Relaxed structures: CdZn3O4

Biaxial strain was applied to CdZn3O4 in the (001) plane. Positive strain is tensile. Indices refer to the conventional cell of the ordered crystal (Pm). The atoms and the rest of the lattice relaxed, so that the only stress is the imposed one.

CdZn3O4 (Pm), relaxed in PBE (VASP):
{"group": "Pm", "cell": {"a": 5.452, "b": 3.356, "c": 5.889, "beta": 90.37}, "sites": [["Cd", "1b", 0.0034, 0.5, 0.3388], ["O", "1a", 0.3719, 0, 0.8313], ["O", "1a", 0.8627, 0, 0.1395], ["O", "1b", 0.4135, 0.5, 0.3361], ["O", "1b", 0.8688, 0.5, 0.6899], ["Zn", "1a", 0.0002, 0, 0.8323], ["Zn", "1a", 0.5004, 0, 0.1584], ["Zn", "1b", 0.5002, 0.5, 0.6737]]}

CdZn3O4 (Pm), -3% biaxial strain in the (001) plane, relaxed in PBE (VASP):
{"group": "Pm", "cell": {"a": 5.288, "b": 3.255, "c": 6.089, "beta": 90.41}, "sites": [["Cd", "1b", 0.9956, 0.5, 0.3438], ["O", "1a", 0.3771, 0, 0.8368], ["O", "1a", 0.8675, 0, 0.1331], ["O", "1b", 0.418, 0.5, 0.3414], ["O", "1b", 0.873, 0.5, 0.6839], ["Zn", "1a", 0.4956, 0, 0.155], ["Zn", "1a", 0.9984, 0, 0.8359], ["Zn", "1b", 0.496, 0.5, 0.67]]}

CdZn3O4 (Pm), -1.5% biaxial strain in the (001) plane, relaxed in PBE (VASP):
{"group": "Pm", "cell": {"a": 5.37, "b": 3.305, "c": 5.989, "beta": 90.39}, "sites": [["Cd", "1b", 0.9997, 0.5, 0.3413], ["O", "1a", 0.3744, 0, 0.8341], ["O", "1a", 0.8649, 0, 0.1361], ["O", "1b", 0.4156, 0.5, 0.3389], ["O", "1b", 0.8707, 0.5, 0.6869], ["Zn", "1a", 0.4981, 0, 0.1568], ["Zn", "1a", 0.9995, 0, 0.8339], ["Zn", "1b", 0.4983, 0.5, 0.672]]}

CdZn3O4 (Pm), +1.5% biaxial strain in the (001) plane, relaxed in PBE (VASP):
{"group": "Pm", "cell": {"a": 5.534, "b": 3.406, "c": 5.792, "beta": 90.35}, "sites": [["Cd", "1b", 0.007, 0.5, 0.3364], ["O", "1a", 0.3696, 0, 0.8285], ["O", "1a", 0.8611, 0, 0.1436], ["O", "1b", 0.4118, 0.5, 0.3329], ["O", "1b", 0.867, 0.5, 0.6931], ["Zn", "1a", 0.0004, 0, 0.831], ["Zn", "1a", 0.5027, 0, 0.1596], ["Zn", "1b", 0.5017, 0.5, 0.6748]]}

CdZn3O4 (Pm), +3% biaxial strain in the (001) plane, relaxed in PBE (VASP):
{"group": "Pm", "cell": {"a": 5.616, "b": 3.456, "c": 5.697, "beta": 90.34}, "sites": [["Cd", "1b", 0.0103, 0.5, 0.3337], ["O", "1a", 0.3675, 0, 0.8259], ["O", "1a", 0.8595, 0, 0.1477], ["O", "1b", 0.4103, 0.5, 0.3298], ["O", "1b", 0.8655, 0.5, 0.696], ["Zn", "1a", 0.0004, 0, 0.8297], ["Zn", "1a", 0.5049, 0, 0.161], ["Zn", "1b", 0.5031, 0.5, 0.6762]]}

CdZn3O4 (Pm), +3% biaxial strain in the (001) plane, other dimensions held, relaxed in PBE (VASP):
{"group": "Pm", "cell": {"a": 5.616, "b": 3.456, "c": 5.889, "beta": 90.38}, "sites": [["Cd", "1b", 0.0056, 0.5, 0.3358], ["O", "1a", 0.3702, 0, 0.8295], ["O", "1a", 0.8617, 0, 0.1437], ["O", "1b", 0.4107, 0.5, 0.333], ["O", "1b", 0.8679, 0.5, 0.6919], ["Zn", "1a", 0.5039, 0, 0.1598], ["Zn", "1a", 0.9993, 0, 0.8322], ["Zn", "1b", 0.5019, 0.5, 0.6742]]}
